Trigonal SrLi2Au2Al2 from first principles

SrLi2Au2Al2 was built from SrMg2Au2Sn2 (R-3m) by replacing Sn by Al, then replacing Mg by Li.

How was it computed?
We optimised the atoms and lattice with plane-wave r2SCAN, keeping the symmetry. For comparison we relaxed it with the hybrid HSE06, PBEsol and the machine-learned potential PET-OMat-S.

Computing times, on virtual CPUs of a shared AMD EPYC server
Method | k-points | One run
r2SCAN | 9×9×9 | 60 s on 1 CPU
PBEsol | 9×9×9 | 41 s on 1 CPU
HSE06 | 7×7×7 | 29 s on 6 CPUs
PET-OMat-S | n/a | under 1 s on 1 CPU
One run is the wall time to compute the 7-atom cell from scratch, at fixed geometry with those k-points, plus any analysis of its bands, orbitals and charges, which differs between methods.

HSE06 tends to make a metal's bands too wide and its moments too large, so a GGA is often nearer to measurement. The density of states is a broadened average over interpolated bands, and can be 20% or more from the value at the Fermi level itself.

Where are the atoms?
The crystal is trigonal (R-3m). Its primitive cell in extended XYZ format, in Å:
7
Lattice="2.2095 3.8269 0 -2.2095 3.8269 0 0 -2.5513 8.7135" pbc="T T T"
Li 0 0 3.507
Li 0 5.103 5.206
Sr 0 0 0
Al 0 0 6.383
Al 0 5.103 2.331
Au 0 2.551 2.324
Au 0 2.551 6.389

What is known of its stability?
At 0 K, r2SCAN finds almost no stiffness against one strain.

What does the calculation predict?
Formation energy (eV/atom): r2SCAN gives −0.485, HSE06 gives −0.447, PBEsol gives −0.443, PET-OMat-S gives −0.485
Volume per atom (Å³): r2SCAN gives 21.05, HSE06 gives 21.25, PBEsol gives 20.30, PET-OMat-S gives 21.21
Bulk modulus (GPa): PET-OMat-S gives 42
Density of states at E_F (states/eV per atom): r2SCAN gives 0.44, HSE06 gives 0.38, PBEsol gives 0.44
Highest phonon at Γ (cm⁻¹): HSE06 gives 349, PBEsol gives 361, PET-OMat-S gives 337

It has no band gap in r2SCAN, and the states at the Fermi level are mainly Al p. It has none in HSE06 either. r2SCAN+D4 in a DFT program has no result, as its dispersion term jumps near this geometry.